Relaxed structures: Mo2ReS3Se3

In Mo2ReS3Se3, every Mo atom was replaced by V, Hf, Ta or W. Each began in the structure of Mo2ReS3Se3, and the atoms and the lattice relaxed within its symmetry.

Mo2ReS3Se3 (Cm), relaxed in r2SCAN+D3(BJ):
{"group": "Cm", "cell": {"a": 12.789, "b": 3.225, "c": 9.827, "beta": 121.45}, "sites": [["Mo", "2a", 0.1726, 0.5, 0.3403], ["Mo", "2a", 0.3275, 0, 0.6526], ["Re", "2a", 0.0044, 0, 0.0079], ["S", "2a", 0.0449, 0.5, 0.8615], ["S", "2a", 0.1688, 0.5, 0.5811], ["S", "2a", 0.3896, 0.5, 0.5283], ["Se", "2a", 0.2303, 0, 0.192], ["Se", "2a", 0.3284, 0, 0.9143], ["Se", "2a", 0.4976, 0.5, 0.2559]]}

Mo2ReS3Se3 (Cm), relaxed in rVV10:
{"group": "Cm", "cell": {"a": 12.908, "b": 3.274, "c": 9.937, "beta": 121.33}, "sites": [["Mo", "2a", 0.1721, 0.5, 0.3468], ["Mo", "2a", 0.3271, 0, 0.6595], ["Re", "2a", 0.496, 0.5, 0.9932], ["S", "2a", 0.1091, 0, 0.4715], ["S", "2a", 0.3319, 0, 0.4185], ["S", "2a", 0.454, 0, 0.1389], ["Se", "2a", 0.0037, 0, 0.7435], ["Se", "2a", 0.174, 0.5, 0.0857], ["Se", "2a", 0.2681, 0.5, 0.8084]]}

V2ReS3Se3 (Cm), spin-polarized, relaxed in rVV10:
{"group": "Cm", "cell": {"a": 12.716, "b": 3.251, "c": 9.814, "beta": 121.34}, "sites": [["Re", "2a", 0.4982, 0.5, 0.9969], ["S", "2a", 0.0479, 0.5, 0.8575], ["S", "2a", 0.1755, 0.5, 0.5816], ["S", "2a", 0.3857, 0.5, 0.5309], ["Se", "2a", 0, 0, 0.2578], ["Se", "2a", 0.2296, 0, 0.195], ["Se", "2a", 0.3207, 0, 0.9106], ["V", "2a", 0.1706, 0.5, 0.3366], ["V", "2a", 0.3356, 0, 0.667]]}

Hf2ReS3Se3 (Cm), relaxed in rVV10:
{"group": "Cm", "cell": {"a": 12.87, "b": 3.472, "c": 10.287, "beta": 119.01}, "sites": [["Hf", "2a", 0.1622, 0.5, 0.328], ["Hf", "2a", 0.3429, 0, 0.6692], ["Re", "2a", 0.4979, 0.5, 0.9994], ["S", "2a", 0.0575, 0.5, 0.879], ["S", "2a", 0.1729, 0.5, 0.5848], ["S", "2a", 0.3915, 0.5, 0.5233], ["Se", "2a", 0.2235, 0, 0.1812], ["Se", "2a", 0.3307, 0, 0.9259], ["Se", "2a", 0.4848, 0.5, 0.2432]]}

Ta2ReS3Se3 (Cm), relaxed in rVV10:
{"group": "Cm", "cell": {"a": 12.843, "b": 3.366, "c": 10.084, "beta": 121.04}, "sites": [["Re", "2a", 0.4995, 0.5, 0.9998], ["S", "2a", 0.0517, 0.5, 0.8684], ["S", "2a", 0.1691, 0.5, 0.5818], ["S", "2a", 0.3929, 0.5, 0.5316], ["Se", "2a", 0.2294, 0, 0.1882], ["Se", "2a", 0.3255, 0, 0.9168], ["Se", "2a", 0.4916, 0.5, 0.2481], ["Ta", "2a", 0.1696, 0.5, 0.3346], ["Ta", "2a", 0.3346, 0, 0.6646]]}

W2ReS3Se3 (Cm), relaxed in rVV10:
{"group": "Cm", "cell": {"a": 12.972, "b": 3.282, "c": 9.937, "beta": 122.02}, "sites": [["Re", "2a", 0.4996, 0.5, 0.9975], ["S", "2a", 0.0485, 0.5, 0.8613], ["S", "2a", 0.1689, 0.5, 0.583], ["S", "2a", 0.3929, 0.5, 0.5325], ["Se", "2a", 0.23, 0, 0.1912], ["Se", "2a", 0.3225, 0, 0.9136], ["Se", "2a", 0.4968, 0.5, 0.2532], ["W", "2a", 0.1743, 0.5, 0.3427], ["W", "2a", 0.3305, 0, 0.6589]]}

V2ReS3Se3 (Cm), held on the lattice of Mo2ReS3Se3, spin-polarized, relaxed in r2SCAN+D3(BJ):
{"group": "Cm", "cell": {"a": 12.789, "b": 3.226, "c": 9.829, "beta": 121.46}, "sites": [["Re", "2a", 0.002, 0, 0.0035], ["S", "2a", 0.117, 0, 0.4687], ["S", "2a", 0.3219, 0, 0.4184], ["S", "2a", 0.4544, 0, 0.1416], ["Se", "2a", 0.1752, 0.5, 0.0891], ["Se", "2a", 0.2746, 0.5, 0.8058], ["Se", "2a", 0.4975, 0.5, 0.7443], ["V", "2a", 0.1636, 0.5, 0.3309], ["V", "2a", 0.3298, 0, 0.6638]]}

V2ReS3Se3 (Cm), held on the lattice of Mo2ReS3Se3, spin-polarized, relaxed in rVV10:
{"group": "Cm", "cell": {"a": 12.902, "b": 3.274, "c": 9.936, "beta": 121.32}, "sites": [["Re", "2a", 0.4983, 0.5, 0.9971], ["S", "2a", 0.0455, 0.5, 0.858], ["S", "2a", 0.1775, 0.5, 0.5815], ["S", "2a", 0.3837, 0.5, 0.5309], ["Se", "2a", 0.0022, 0, 0.2572], ["Se", "2a", 0.2271, 0, 0.1947], ["Se", "2a", 0.3234, 0, 0.9108], ["V", "2a", 0.1709, 0.5, 0.3371], ["V", "2a", 0.3354, 0, 0.6667]]}
